Relaxed structures: LaAuAgGe2

In LaAuAgGe2, every Ag atom was replaced by Pd, Cd or In. Each began in the structure of LaAuAgGe2, and the atoms and the lattice relaxed within its symmetry.

LaAuAgGe2 (I-4m2), relaxed in r2SCAN+D3(BJ)-ATM:
{"group": "I-4m2", "cell": {"a": 4.378, "c": 10.753}, "sites": [["Ag", "2c", 0, 0.5, 0.25], ["Au", "2d", 0, 0.5, 0.75], ["Ge", "4e", 0, 0, 0.3862], ["La", "2a", 0, 0, 0]]}

LaAuPdGe2 (I-4m2), relaxed in PBEsol:
{"group": "I-4m2", "cell": {"a": 4.371, "c": 10.263}, "sites": [["Au", "2d", 0, 0.5, 0.75], ["Ge", "4e", 0, 0, 0.3794], ["La", "2a", 0, 0, 0], ["Pd", "2c", 0, 0.5, 0.25]]}

LaAuPdGe2 (I-4m2), relaxed in r2SCAN+D3(BJ)-ATM:
{"group": "I-4m2", "cell": {"a": 4.4, "c": 10.291}, "sites": [["Au", "2d", 0, 0.5, 0.75], ["Ge", "4e", 0, 0, 0.3798], ["La", "2a", 0, 0, 0], ["Pd", "2c", 0, 0.5, 0.25]]}

LaAuCdGe2 (I-4m2), relaxed in PBEsol:
{"group": "I-4m2", "cell": {"a": 4.328, "c": 11.275}, "sites": [["Au", "2d", 0, 0.5, 0.75], ["Cd", "2c", 0, 0.5, 0.25], ["Ge", "4e", 0, 0, 0.3904], ["La", "2a", 0, 0, 0]]}

LaAuCdGe2 (I-4m2), relaxed in r2SCAN+D3(BJ)-ATM:
{"group": "I-4m2", "cell": {"a": 4.37, "c": 11.268}, "sites": [["Au", "2d", 0, 0.5, 0.75], ["Cd", "2c", 0, 0.5, 0.25], ["Ge", "4e", 0, 0, 0.3906], ["La", "2a", 0, 0, 0]]}

LaAuInGe2 (I-4m2), relaxed in PBEsol:
{"group": "I-4m2", "cell": {"a": 4.217, "c": 12.204}, "sites": [["Au", "2d", 0, 0.5, 0.75], ["Ge", "4e", 0, 0, 0.3958], ["In", "2c", 0, 0.5, 0.25], ["La", "2a", 0, 0, 0]]}

LaAuInGe2 (I-4m2), relaxed in r2SCAN+D3(BJ)-ATM:
{"group": "I-4m2", "cell": {"a": 4.246, "c": 12.249}, "sites": [["Au", "2d", 0, 0.5, 0.75], ["Ge", "4e", 0, 0, 0.3955], ["In", "2c", 0, 0.5, 0.25], ["La", "2a", 0, 0, 0]]}

LaAuInGe2 (I-4m2), held on the lattice of LaAuAgGe2, relaxed in r2SCAN:
{"group": "I-4m2", "cell": {"a": 4.398, "c": 10.786}, "sites": [["Au", "2d", 0, 0.5, 0.75], ["Ge", "4e", 0, 0, 0.3898], ["In", "2c", 0, 0.5, 0.25], ["La", "2a", 0, 0, 0]]}

LaAuInGe2 (I-4m2), held on the lattice of LaAuAgGe2, relaxed in PBEsol:
{"group": "I-4m2", "cell": {"a": 4.35, "c": 10.69}, "sites": [["Au", "2d", 0, 0.5, 0.75], ["Ge", "4e", 0, 0, 0.3897], ["In", "2c", 0, 0.5, 0.25], ["La", "2a", 0, 0, 0]]}

LaAuInGe2 (I-4m2), held on the lattice of LaAuAgGe2, relaxed in r2SCAN+D3(BJ)-ATM:
{"group": "I-4m2", "cell": {"a": 4.378, "c": 10.752}, "sites": [["Au", "2d", 0, 0.5, 0.75], ["Ge", "4e", 0, 0, 0.3899], ["In", "2c", 0, 0.5, 0.25], ["La", "2a", 0, 0, 0]]}
